Relaxed structures: HfTi3Al2

In HfTi3Al2, every Al atom was replaced by Si, Zn or Ga. Each began in the structure of HfTi3Al2, and the atoms and the lattice relaxed within its symmetry.

HfTi3Si2 (P-3m1), relaxed in r2SCAN (VASP):
{"group": "P-3m1", "cell": {"a": 4.471, "c": 5.464}, "sites": [["Hf", "1a", 0, 0, 0], ["Si", "2d", "1/3", "2/3", 0.7493], ["Ti", "1b", 0, 0, 0.5], ["Ti", "2d", "1/3", "2/3", 0.2631]]}

HfTi3Zn2 (P-3m1), spin-polarized, relaxed in r2SCAN (VASP) (doubtful):
{"group": "P-3m1", "cell": {"a": 4.531, "c": 5.766}, "sites": [["Hf", "1a", 0, 0, 0], ["Ti", "1b", 0, 0, 0.5], ["Ti", "2d", "1/3", "2/3", 0.2911], ["Zn", "2d", "1/3", "2/3", 0.7697]]}

HfTi3Ga2 (P-3m1), relaxed in r2SCAN (VASP):
{"group": "P-3m1", "cell": {"a": 4.556, "c": 5.593}, "sites": [["Ga", "2d", "1/3", "2/3", 0.7502], ["Hf", "1a", 0, 0, 0], ["Ti", "1b", 0, 0, 0.5], ["Ti", "2d", "1/3", "2/3", 0.2607]]}

HfTi3Zn2 (P-3m1), held on the lattice of HfTi3Al2, spin-polarized, relaxed in PBEsol (our DFT code):
{"group": "P-3m1", "cell": {"a": 4.574, "c": 5.593}, "sites": [["Hf", "1a", 0, 0, 0], ["Ti", "1b", 0, 0, 0.5], ["Ti", "2d", "1/3", "2/3", 0.2684], ["Zn", "2d", "1/3", "2/3", 0.7557]]}

HfTi3Zn2 (P-3m1), held on the lattice of HfTi3Al2, spin-polarized, relaxed in r2SCAN (VASP) (doubtful):
{"group": "P-3m1", "cell": {"a": 4.599, "c": 5.653}, "sites": [["Hf", "1a", 0, 0, 0], ["Ti", "1b", 0, 0, 0.5], ["Ti", "2d", "1/3", "2/3", 0.2839], ["Zn", "2d", "1/3", "2/3", 0.768]]}
